Relaxed structures: LaHCl2

In LaHCl2, every Cl atom was replaced by F, Br or I. Each began in the structure of LaHCl2, and the atoms and the lattice relaxed within its symmetry.

LaHCl2 (R3m), relaxed in PBEsol+D3 (GPAW):
{"group": "R3m", "cell": {"a": 3.982, "c": 18.46}, "sites": [["Cl", "3a", 0, 0, 0.5724], ["Cl", "3a", 0, 0, 0.761], ["H", "3a", 0, 0, 0.3334], ["La", "3a", 0, 0, 0.9999]]}

LaHCl2 (R3m), relaxed in optB88-vdW (CP2K):
{"group": "R3m", "cell": {"a": 4.05, "c": 19.057}, "sites": [["Cl", "3a", 0, 0, 0.5727], ["Cl", "3a", 0, 0, 0.7606], ["H", "3a", 0, 0, 0.3335], ["La", "3a", 0, 0, 0.9999]]}

LaHF2 (R3m), relaxed in rVV10 (our DFT code):
{"group": "R3m", "cell": {"a": 3.971, "c": 11.616}, "sites": [["F", "3a", 0, 0, 0.5665], ["F", "3a", 0, 0, 0.7831], ["H", "3a", 0, 0, 0.3214], ["La", "3a", 0, 0, 0.9957]]}

LaHF2 (R3m), relaxed in r2SCAN+D3(BJ) (our DFT code):
{"group": "R3m", "cell": {"a": 3.933, "c": 11.443}, "sites": [["F", "3a", 0, 0, 0.2169], ["F", "3a", 0, 0, 0.4337], ["H", "3a", 0, 0, 0.6799], ["La", "3a", 0, 0, 0.0028]]}

LaHF2 (R3m), relaxed in optB88-vdW (CP2K):
{"group": "R3m", "cell": {"a": 3.957, "c": 11.564}, "sites": [["F", "3a", 0, 0, 0.2175], ["F", "3a", 0, 0, 0.4348], ["H", "3a", 0, 0, 0.6783], ["La", "3a", 0, 0, 0.0027]]}

LaHBr2 (R3m), relaxed in rVV10 (our DFT code):
{"group": "R3m", "cell": {"a": 4.131, "c": 20.863}, "sites": [["Br", "3a", 0, 0, 0.2385], ["Br", "3a", 0, 0, 0.4281], ["H", "3a", 0, 0, 0.6666], ["La", "3a", 0, 0, 0]]}

LaHBr2 (R3m), relaxed in r2SCAN+D3(BJ) (our DFT code):
{"group": "R3m", "cell": {"a": 4.099, "c": 21.077}, "sites": [["Br", "3a", 0, 0, 0.5742], ["Br", "3a", 0, 0, 0.7592], ["H", "3a", 0, 0, 0.3334], ["La", "3a", 0, 0, 0]]}

LaHBr2 (R3m), relaxed in optB88-vdW (CP2K):
{"group": "R3m", "cell": {"a": 4.107, "c": 21.002}, "sites": [["Br", "3a", 0, 0, 0.5726], ["Br", "3a", 0, 0, 0.7607], ["H", "3a", 0, 0, 0.3334], ["La", "3a", 0, 0, 0]]}

LaHI2 (R3m), relaxed in PBEsol+D3 (GPAW):
{"group": "R3m", "cell": {"a": 4.143, "c": 22.66}, "sites": [["H", "3a", 0, 0, 0.3333], ["I", "3a", 0, 0, 0.572], ["I", "3a", 0, 0, 0.7614], ["La", "3a", 0, 0, 0.0001]]}

LaHI2 (R3m), relaxed in optB88-vdW (CP2K):
{"group": "R3m", "cell": {"a": 4.227, "c": 23.662}, "sites": [["H", "3a", 0, 0, "2/3"], ["I", "3a", 0, 0, 0.24], ["I", "3a", 0, 0, 0.4267], ["La", "3a", 0, 0, 0]]}

LaHBr2 (R3m), held on the lattice of LaHCl2, relaxed in HSE06+D3 (VASP):
{"group": "R3m", "cell": {"a": 4.03, "c": 19.755}, "sites": [["Br", "3a", 0, 0, 0.2364], ["Br", "3a", 0, 0, 0.4303], ["H", "3a", 0, 0, 0.6666], ["La", "3a", 0, 0, 0]]}

LaHBr2 (R3m), held on the lattice of LaHCl2, relaxed in rVV10 (our DFT code):
{"group": "R3m", "cell": {"a": 4.071, "c": 19.017}, "sites": [["Br", "3a", 0, 0, 0.2325], ["Br", "3a", 0, 0, 0.4342], ["H", "3a", 0, 0, 0.6665], ["La", "3a", 0, 0, 0.0001]]}

LaHBr2 (R3m), held on the lattice of LaHCl2, relaxed in r2SCAN+D3(BJ) (our DFT code):
{"group": "R3m", "cell": {"a": 4.037, "c": 19.319}, "sites": [["Br", "3a", 0, 0, 0.5678], ["Br", "3a", 0, 0, 0.7655], ["H", "3a", 0, 0, 0.3335], ["La", "3a", 0, 0, 0.9999]]}

LaHBr2 (R3m), held on the lattice of LaHCl2, relaxed in optB88-vdW (CP2K):
{"group": "R3m", "cell": {"a": 4.05, "c": 19.06}, "sites": [["Br", "3a", 0, 0, 0.2328], ["Br", "3a", 0, 0, 0.4339], ["H", "3a", 0, 0, 0.6665], ["La", "3a", 0, 0, 0.0001]]}
